Crystal record: Ba6Se4S (C2/m)

This crystal was built from Ca6S5 (C2/m) by replacing Ca by Ba, then replacing 80% of the S by Se in an ordered pattern.

The geometry is from r2SCAN (VASP, 520 eV cutoff) under symmetry constraints. Values from PBEsol (GPAW), the machine-learned potential PET-OMAD-S and SOGGA11 (VASP) follow a separate relaxation.

Computing times, on virtual CPUs of a shared Intel Xeon server
Method | k-points | One run
r2SCAN (VASP) | 4×4×4 | not given
r2SCAN (GPAW) | 4×4×4 | 3.6 min on 8 CPUs
PBEsol (GPAW) | 4×4×4 | 2.8 min on 2 CPUs
SOGGA11 (VASP) | 4×4×4 | not given
B3LYP (VASP) | 2×2×2 | not given
HSE06 (VASP) | 2×2×2 | not given
PET-OMAD-S | n/a | under 1 s on 1 CPU
One run is the wall time to compute the 11-atom cell from scratch, at fixed geometry with those k-points, plus any analysis of its bands, orbitals and charges, which differs between methods.

The formation energy's elemental references include the S8 molecule. SOGGA11 is a GGA of the Minnesota family, which keeps the gradient expansion to second order and was otherwise fitted to molecules.

Property | Method and value
Formation energy (eV/atom) | r2SCAN gives −2.141, PBEsol gives −1.839, PET-OMAD-S gives −1.823, SOGGA11 gives −1.765
Volume per atom (Å³) | r2SCAN gives 39.21, PBEsol gives 37.55, PET-OMAD-S gives 37.17, SOGGA11 gives 39.50
Bulk modulus (GPa) | PET-OMAD-S gives 34

It has no band gap in r2SCAN.

At 0 K, PET-OMAD-S finds no imaginary vibration at the zone centre.

data_Ba6Se4S
_symmetry_space_group_name_H-M 'C2/m'
_symmetry_Int_Tables_number 12
_cell_length_a 8.099
_cell_length_b 13.97
_cell_length_c 8.098
_cell_angle_alpha 90
_cell_angle_beta 109.71
_cell_angle_gamma 90
loop_
_atom_site_label
_atom_site_fract_x
_atom_site_fract_y
_atom_site_fract_z
S1 0 0 0
Se1 0 0.332 0
Se2 0 0.1675 0.5
Ba1 0.2431 0 0.7568
Ba2 0.2471 0.1641 0.2484

Ba has 1 S at 3.22 to 3.25 and 4 Se at 3.29 to 3.33 Å.